Computed properties of B4NP2Sb (Pmm2)

This crystal was derived from Ga4NP2Sb (Pmm2; itself made from GaP by substitution) by replacing Ga by B.

How was it computed?
We optimised the atoms and lattice with plane-wave r2SCAN in VASP, keeping the symmetry. For comparison we relaxed it with the machine-learned potential PET-MAD-S 1.6.

Computing times, on virtual CPUs of a shared Intel Xeon server
Method | k-points | One run
r2SCAN (VASP) | 11×11×4 | 2.8 min on 1 CPU
v2-sregTM (VASP) | 11×11×4 | 2.1 min on 1 CPU
HSE06 (VASP) | 10×10×4 | 10 min on 16 CPUs
PET-MAD-S 1.6 | n/a | under 1 s on 1 CPU
One run is the wall time to compute the 8-atom cell from scratch, at fixed geometry with those k-points, plus any analysis of its bands, orbitals and charges, which differs between methods. HSE06 (VASP) takes its exact exchange from every second k-point along each axis.

A machine-learned potential finds that this structure, once disturbed, distorts and gains at least 142 meV per atom. The formation energy's elemental references include orthorhombic P. The density of states is a broadened average over interpolated bands, and can be 20% or more from the value at the Fermi level itself.

Where are the atoms?
data_B4NP2Sb
_symmetry_space_group_name_H-M 'Pmm2'
_symmetry_Int_Tables_number 25
_cell_length_a 3.188
_cell_length_b 3.2
_cell_length_c 9.078
_cell_angle_alpha 90
_cell_angle_beta 90
_cell_angle_gamma 90
loop_
_atom_site_label
_atom_site_fract_x
_atom_site_fract_y
_atom_site_fract_z
N1 0.5 0 0.8576
P1 0 0.5 0.6405
P2 0.5 0 0.3911
B1 0 0 0.9475
B2 0.5 0.5 0.7639
B3 0 0 0.5166
B4 0.5 0.5 0.2724
Sb1 0 0.5 0.1103

What is known of its stability?
At 0 K, PET-MAD-S 1.6 finds it unstable, with imaginary vibration at the zone centre (down to 247i cm⁻¹). In r2SCAN it is unstable against its elements.

What does the calculation predict?
Property | Method and value
Formation energy (eV/atom) | r2SCAN gives 0.081, PET-MAD-S 1.6 gives 0.062
Volume per atom (Å³) | r2SCAN gives 11.58, PET-MAD-S 1.6 gives 11.61
Density of states at E_F (states/eV per atom) | r2SCAN gives 0.04

It has no band gap in r2SCAN, and the states at the Fermi level are mainly B p and Sb p.